Relaxed structures: MnFe4Al3

In MnFe4Al3, one Al atom in 12 (8-fold site) was replaced by Zn or Cd. All runs used one cell of 32 atoms, in which the atoms and the lattice relaxed.

Zn substituting for Al (8-fold site) in MnFe4Al3 (P4/mmm), 1 in 12, spin-polarized, relaxed in PBEsol:
{"group": "I4/mmm", "cell": {"a": 5.611, "c": 22.801}, "sites": [["Al", "2b", 0, 0, 0.5], ["Al", "4c", 0, 0.5, 0], ["Al", "4e", 0, 0, 0.1265], ["Al", "4e", 0, 0, 0.3742], ["Al", "8g", 0, 0.5, 0.1259], ["Fe", "16m", 0.2487, 0.2487, 0.0629], ["Fe", "16m", 0.2495, 0.2495, 0.3083], ["Mn", "4d", 0, 0.5, 0.25], ["Mn", "4e", 0, 0, 0.2498], ["Zn", "2a", 0, 0, 0]]}

Cd substituting for Al (8-fold site) in MnFe4Al3 (P4/mmm), 1 in 12, spin-polarized, relaxed in PBEsol:
{"group": "I4/mmm", "cell": {"a": 5.5, "c": 24.72}, "sites": [["Al", "2b", 0, 0, 0.5], ["Al", "4c", 0, 0.5, 0], ["Al", "4e", 0, 0, 0.1303], ["Al", "4e", 0, 0, 0.3637], ["Al", "8g", 0, 0.5, 0.1329], ["Cd", "2a", 0, 0, 0], ["Fe", "16m", 0.2379, 0.2379, 0.4313], ["Fe", "16m", 0.2474, 0.2474, 0.1948], ["Mn", "4d", 0, 0.5, 0.25], ["Mn", "4e", 0, 0, 0.2507]]}
